Crystal record: BaPb3Al2Ta2O12 (I4mm)

This crystal was built from Sr2ScNbO6 (P4/mmm; itself made from SrTiO3 by substitution) by replacing Sc by Al, then replacing 25% of the Sr by Ba in an ordered pattern, then replacing Sr by Pb, then replacing Nb by Ta.

How was it computed?
The geometry is from r2SCAN (our DFT code, 500 eV cutoff) under symmetry constraints. Single-point runs followed with the hybrid HSE06 (our DFT code).

Computing times, on virtual CPUs of a shared Intel Xeon (Granite Rapids) server
Method | k-points | One run
r2SCAN (our DFT code) | 6×6×6 | 2.8 min on 1 CPU
r2SCAN (VASP) | 6×6×6 | not given
r2SCAN+rVV10 (our DFT code) | 6×6×6 | 90 s on 2 CPUs
HSE06 (our DFT code) | 3×3×3 | 3.9 min on 2 CPUs
One run is the wall time to compute the 20-atom cell from scratch, at fixed geometry with those k-points, plus any analysis of its bands, orbitals and charges, which differs between methods.

The HSE06 k-mesh misses a band edge, which was reached by a step of 0.22 eV along the r2SCAN bands. Spin-orbit coupling is left out of the properties listed below, though the crystal holds Pb.

Where are the atoms?
The crystal is tetragonal (I4mm). Its primitive cell in extended XYZ format, in Å:
20
Lattice="-3.9641 0 -3.9641 3.9641 0 -3.9641 0 -7.8809 3.9641" pbc="T T T"
O 2.004 -0.043 -3.964
O -2.004 -0.043 -3.964
O 0 -0.043 -5.968
O 0 -0.043 -1.96
O 1.982 -5.94 -1.982
O -1.982 -5.94 -1.982
O -1.975 -3.97 0
O 1.975 -3.97 0
O 0 -3.97 1.975
O 0 -3.97 -1.975
O 1.982 -1.962 -1.982
O -1.982 -1.962 -1.982
Al 1.982 -0.002 -1.982
Al -1.982 -0.002 -1.982
Ba 0 -6.01 0
Pb 0 -6.185 -3.964
Pb 0 -1.651 0
Pb 0 -1.636 -3.964
Ta 1.982 -3.912 -1.982
Ta -1.982 -3.912 -1.982

What is known of its stability?
At 0 K, PBEsol in our DFT code finds no imaginary vibration at the zone centre, though the machine-learned potential SevenNet-0 finds a vibration that is very soft or unstable.

What does the calculation predict?
Property | Method and value
Band gap (eV) | r2SCAN gives 2.05, HSE06 gives 2.79
Formation energy (eV/atom) | r2SCAN gives −2.635
Volume per atom (Å³) | r2SCAN gives 12.38

In r2SCAN the gap is nearly direct; the valence edge is mainly O p and Pb s; the conduction edge is mainly Ta d.